Computed properties of Al4GaP2As3 (Cm)

Al4GaP2As3 was built from Al5P2Sb3 (Imm2; itself made from AlSb by substitution) by replacing Sb by As, then replacing 20% of the Al by Ga in an ordered pattern.

r2SCAN: meta-GGA DFT (VASP), gave the structure
HSE06: hybrid DFT (VASP), at the r2SCAN geometry
PBEsol: plane-wave DFT (VASP), relaxed for itself

Computing times, on virtual CPUs of a shared Intel Xeon server
Method | k-points | One run
r2SCAN (VASP) | 7×7×7 | not given
PBEsol (VASP) | 7×7×7 | not given
mBEEF (VASP) | 7×7×7 | not given
r2SCAN+D3(BJ) (GPAW) | 7×7×7 | 10 min on 4 CPUs
HSE06 (VASP) | 4×4×4 | not given
One run is the wall time to compute the 10-atom cell from scratch, at fixed geometry with those k-points, plus any analysis of its bands, orbitals and charges, which differs between methods.

The formation energy's elemental references include orthorhombic P.

The crystal is monoclinic (Cm). Its primitive cell in fractional coordinates:
a, b, c = 3.954, 5.586, 10.463 Å; α, β, γ = 74.54°, 100.89°, 90°
Ga 0.6031 0.3903 0.2062
Al 0 0.9937 0.0001
Al 0.397 0.5968 0.794
Al 0.7968 0.2126 0.5935
Al 0.2032 0.8063 0.4063
P 0.2985 0.4519 0.597
P 0.7016 0.0486 0.4031
As 0.1028 0.6478 0.2056
As 0.5 0.2489 0
As 0.8971 0.8532 0.7942

Ga has 3 As at 2.44 to 2.45 and 1 P at 2.38 Å.

At 0 K, the machine-learned potential PET-OMAD-S+D3(BJ) finds no imaginary vibration in a supercell of 80 atoms.

Band gap (eV): r2SCAN gives 1.64, HSE06 gives 1.99, PBEsol gives 1.18
Formation energy (eV/atom): r2SCAN gives −0.634, PBEsol gives −0.458
Volume per atom (Å³): r2SCAN gives 21.84, PBEsol gives 21.85
Harmonic-mean hole mass (m_e): r2SCAN gives 0.37, PBEsol gives 0.36

In r2SCAN the gap is direct; the valence edge is mainly As p.